Relaxed structures: CuSn4

A uniaxial stress strained CuSn4 along [010]. Positive strain is tensile. The atoms and the rest of the lattice relaxed, so that the only stress is the imposed one.

CuSn4 (Ccce), -3% uniaxial strain along [010], relaxed in PBEsol (VASP):
{"group": "Ccce", "origin": 2, "cell": {"a": 6.367, "b": 11.466, "c": 6.347}, "sites": [["Cu", "4b", 0, 0.25, 0.75], ["Sn", "16i", 0.1684, 0.1238, 0.0761]]}

CuSn4 (Ccce), -3% uniaxial strain along [010], other dimensions held, relaxed in PBEsol (VASP):
{"group": "Ccce", "origin": 2, "cell": {"a": 6.289, "b": 11.466, "c": 6.278}, "sites": [["Cu", "4b", 0, 0.25, 0.75], ["Sn", "16i", 0.1697, 0.1229, 0.0752]]}
